Relaxed structures: TaAu3

In TaAu3, every Au atom was replaced by Cu, Zn, Ag or Hg. Each began in the structure of TaAu3, and the atoms and the lattice relaxed within its symmetry.

TaAu3 (P-6m2), relaxed in PBEsol (our DFT code):
{"group": "P-6m2", "cell": {"a": 2.916, "c": 9.317}, "sites": [["Au", "1b", 0, 0, 0.5], ["Au", "2h", "1/3", "2/3", 0.2435], ["Ta", "1a", 0, 0, 0]]}

TaAu3 (P-6m2), relaxed in LDA (Quantum ESPRESSO):
{"group": "P-6m2", "cell": {"a": 2.887, "c": 9.226}, "sites": [["Au", "1b", 0, 0, 0.5], ["Au", "2h", "1/3", "2/3", 0.2435], ["Ta", "1a", 0, 0, 0]]}

TaAu3 (P-6m2), relaxed in TM (VASP):
{"group": "P-6m2", "cell": {"a": 2.917, "c": 9.363}, "sites": [["Au", "1b", 0, 0, 0.5], ["Au", "2h", "1/3", "2/3", 0.2443], ["Ta", "1a", 0, 0, 0]]}

TaAu3 (P-6m2), relaxed in HSE06 (our DFT code):
{"group": "P-6m2", "cell": {"a": 2.944, "c": 9.418}, "sites": [["Au", "1b", 0, 0, 0.5], ["Au", "2h", "1/3", "2/3", 0.2421], ["Ta", "1a", 0, 0, 0]]}

TaCu3 (P-6m2), relaxed in PBEsol (our DFT code):
{"group": "P-6m2", "cell": {"a": 2.703, "c": 8.441}, "sites": [["Cu", "1b", 0, 0, 0.5], ["Cu", "2h", "1/3", "2/3", 0.2667], ["Ta", "1a", 0, 0, 0]]}

TaCu3 (P-6m2), relaxed in TM (VASP):
{"group": "P-6m2", "cell": {"a": 2.703, "c": 8.461}, "sites": [["Cu", "1b", 0, 0, 0.5], ["Cu", "2h", "1/3", "2/3", 0.2671], ["Ta", "1a", 0, 0, 0]]}

TaCu3 (P-6m2), relaxed in HSE06 (our DFT code):
{"group": "P-6m2", "cell": {"a": 2.738, "c": 8.625}, "sites": [["Cu", "1b", 0, 0, 0.5], ["Cu", "2h", "1/3", "2/3", 0.2654], ["Ta", "1a", 0, 0, 0]]}

TaZn3 (P-6m2), relaxed in PBEsol (our DFT code):
{"group": "P-6m2", "cell": {"a": 2.818, "c": 8.847}, "sites": [["Ta", "1a", 0, 0, 0], ["Zn", "1b", 0, 0, 0.5], ["Zn", "2h", "1/3", "2/3", 0.2617]]}

TaZn3 (P-6m2), relaxed in TM (VASP):
{"group": "P-6m2", "cell": {"a": 2.814, "c": 8.83}, "sites": [["Ta", "1a", 0, 0, 0], ["Zn", "1b", 0, 0, 0.5], ["Zn", "2h", "1/3", "2/3", 0.2638]]}

TaZn3 (P-6m2), relaxed in HSE06 (our DFT code):
{"group": "P-6m2", "cell": {"a": 2.875, "c": 8.937}, "sites": [["Ta", "1a", 0, 0, 0], ["Zn", "1b", 0, 0, 0.5], ["Zn", "2h", "1/3", "2/3", 0.2597]]}

TaAg3 (P-6m2), relaxed in PBEsol (our DFT code):
{"group": "P-6m2", "cell": {"a": 2.853, "c": 9.588}, "sites": [["Ag", "1b", 0, 0, 0.5], ["Ag", "2h", "1/3", "2/3", 0.2518], ["Ta", "1a", 0, 0, 0]]}

TaAg3 (P-6m2), relaxed in TM (VASP):
{"group": "P-6m2", "cell": {"a": 2.861, "c": 9.619}, "sites": [["Ag", "1b", 0, 0, 0.5], ["Ag", "2h", "1/3", "2/3", 0.2526], ["Ta", "1a", 0, 0, 0]]}

TaAg3 (P-6m2), relaxed in HSE06 (our DFT code):
{"group": "P-6m2", "cell": {"a": 2.896, "c": 9.748}, "sites": [["Ag", "1b", 0, 0, 0.5], ["Ag", "2h", "1/3", "2/3", 0.2505], ["Ta", "1a", 0, 0, 0]]}

TaHg3 (P-6m2), unstable to distortion according to a learned potential, relaxed in LDA (Quantum ESPRESSO):
{"group": "P-6m2", "cell": {"a": 3.055, "c": 9.509}, "sites": [["Hg", "1b", 0, 0, 0.5], ["Hg", "2h", "1/3", "2/3", 0.2427], ["Ta", "1a", 0, 0, 0]]}

TaHg3 (P-6m2), unstable to distortion according to a learned potential, relaxed in TM (VASP):
{"group": "P-6m2", "cell": {"a": 3.084, "c": 9.732}, "sites": [["Hg", "1b", 0, 0, 0.5], ["Hg", "2h", "1/3", "2/3", 0.2427], ["Ta", "1a", 0, 0, 0]]}

TaHg3 (P-6m2), unstable to distortion according to a learned potential, relaxed in r2SCAN (our DFT code):
{"group": "P-6m2", "cell": {"a": 3.116, "c": 9.757}, "sites": [["Hg", "1b", 0, 0, 0.5], ["Hg", "2h", "1/3", "2/3", 0.241], ["Ta", "1a", 0, 0, 0]]}

TaHg3 (P-6m2), unstable to distortion according to a learned potential, relaxed in HSE06 (our DFT code):
{"group": "P-6m2", "cell": {"a": 3.12, "c": 9.696}, "sites": [["Hg", "1b", 0, 0, 0.5], ["Hg", "2h", "1/3", "2/3", 0.2415], ["Ta", "1a", 0, 0, 0]]}

TaHg3 (P-6m2), held on the lattice of TaAu3, relaxed in PBEsol (our DFT code):
{"group": "P-6m2", "cell": {"a": 2.916, "c": 9.317}, "sites": [["Hg", "1b", 0, 0, 0.5], ["Hg", "2h", "1/3", "2/3", 0.2465], ["Ta", "1a", 0, 0, 0]]}

TaHg3 (P-6m2), held on the lattice of TaAu3, relaxed in TM (VASP):
{"group": "P-6m2", "cell": {"a": 2.917, "c": 9.361}, "sites": [["Hg", "1b", 0, 0, 0.5], ["Hg", "2h", "1/3", "2/3", 0.2467], ["Ta", "1a", 0, 0, 0]]}

TaHg3 (P-6m2), held on the lattice of TaAu3, relaxed in r2SCAN (our DFT code):
{"group": "P-6m2", "cell": {"a": 2.948, "c": 9.383}, "sites": [["Hg", "1b", 0, 0, 0.5], ["Hg", "2h", "1/3", "2/3", 0.2461], ["Ta", "1a", 0, 0, 0]]}

TaHg3 (P-6m2), held on the lattice of TaAu3, relaxed in HSE06 (our DFT code):
{"group": "P-6m2", "cell": {"a": 2.944, "c": 9.419}, "sites": [["Hg", "1b", 0, 0, 0.5], ["Hg", "2h", "1/3", "2/3", 0.2464], ["Ta", "1a", 0, 0, 0]]}
